Tetragonal PrScSb from first principles

This crystal was built from NdScSb (I4/mmm) by replacing Nd by Pr.

We optimised the atoms and lattice with plane-wave PBEsol in our DFT code, keeping the symmetry. We then ran the hybrid HSE06 (our DFT code) on the result. For comparison we relaxed it with the machine-learned potential PET-OMat-S.

Computing times, on virtual CPUs of a shared AMD EPYC server
Method | k-points | One run
PBEsol (our DFT code) | 8×8×8 | 1.7 min on 2 CPUs
HSE06 (our DFT code) | 7×7×7 | 13 min on 12 CPUs
PET-OMat-S | n/a | under 1 s on 1 CPU
One run is the wall time to compute the 6-atom cell from scratch, at fixed geometry with those k-points, plus any analysis of its bands, orbitals and charges, which differs between methods.

PBEsol: Without U the 4f levels lie too near the Fermi level. HSE06: An open 4f shell can settle in one of several states, which need not be the lowest. HSE06 tends to make a metal's bands too wide and its moments too large, so a GGA is often nearer to measurement. Bulk PrScSb was computed with parallel spins. At its relaxed geometry under PBEsol, the lower of two antiparallel starts ends about 60 meV per magnetic atom higher, and no other order was tried.

Property | PBEsol | HSE06 | PET-OMat-S
Formation energy (eV/atom) | −0.824 | n/a | −0.862
Spin moment per atom (μB) | 1.27 | 1.28 | n/a
Volume per atom (Å³) | 26.60 | n/a | 27.98
Bulk modulus (GPa) | n/a | n/a | 63

It has no band gap in PBEsol, and the states at the Fermi level are mainly Pr f. It has none in HSE06 either. r2SCAN in our DFT code has no result, as it didn't converge within the allowed steps. r2SCAN in the program VASP has no result, as it failed a test of convergence.

At 0 K, PET-OMat-S finds no imaginary vibration in a supercell of 24 atoms.

The crystal is tetragonal (I4/mmm). Its primitive cell in fractional coordinates:
a, b, c = 4.401, 4.401, 8.809 Å; α, β, γ = 104.46°, 75.54°, 90°
Sc 0.5 0 0
Sc 0 0.5 0
Sb 0.3749 0.6251 0.2503
Sb 0.6251 0.3749 0.7497
Pr 0.1765 0.8235 0.6471
Pr 0.8235 0.1765 0.3529